SnSiO4 (C2)

The starting structure is that of SiO2 (C222_1), with 1/2 of the Si replaced by Sn in one ordered arrangement.

Structure relaxed by LDA in the program VASP. Also run on that structure: the hybrid HSE06@PBE (GPAW) and revTPSS (VASP). Relaxed separately: the machine-learned potential MACE-MPA-0.

Computing times, on virtual CPUs of a shared server
Method | k-points | One run
LDA (VASP) | 6×6×3 | not given
revTPSS (VASP) | 6×6×3 | not given
HSE06@PBE (GPAW) | 3×3×2 | 2.8 min on 4 CPUs
MACE-MPA-0 | n/a | under 1 s on 1 CPU
One run is the wall time to compute the 12-atom cell from scratch, at fixed geometry with those k-points, plus any analysis of its bands, orbitals and charges, which differs between methods.

A machine-learned potential finds that this structure, once disturbed, distorts and gains at least 8 meV per atom.

Property | Method and value
Band gap (eV) | LDA gives 2.98, HSE06@PBE gives 4.93, revTPSS gives 3.38
Formation energy (eV/atom) | LDA gives −2.319, MACE-MPA-0 gives −2.213
Volume per atom (Å³) | LDA gives 17.29, MACE-MPA-0 gives 18.76
Harmonic-mean electron mass (m_e) | LDA gives 0.594

In LDA the gap is nearly direct; the valence edge is mainly O p; the conduction edge is mainly Sn s, O p and O s. The force field rigid-ion Morse has no result, as it relaxes the crystal to another structure.

At 0 K, MACE-MPA-0 finds it unstable, with imaginary vibration at the zone centre (down to 29i cm⁻¹).

The crystal is monoclinic (C2). Its primitive cell in fractional coordinates:
a, b, c = 5.294, 5.294, 8.697 Å; α, β, γ = 90.15°, 90.15°, 121.64°
O 0.1979 0.5838 0.2071
O 0.5409 0.1234 0.3393
O 0.8766 0.4591 0.6607
O 0.4162 0.8021 0.7929
O 0.6358 0.3642 0
O 0.3562 0.6438 0.5
O 0.2163 0.2462 0.7231
O 0.7538 0.7837 0.2769
Si 0.46 0.7825 0.3311
Si 0.2175 0.54 0.6689
Sn 0.7829 0.4541 0.2054
Sn 0.5459 0.2171 0.7946

Si has 4 O at 1.61 to 1.63 Å; Sn has 4 O at 1.90 to 1.93 Å.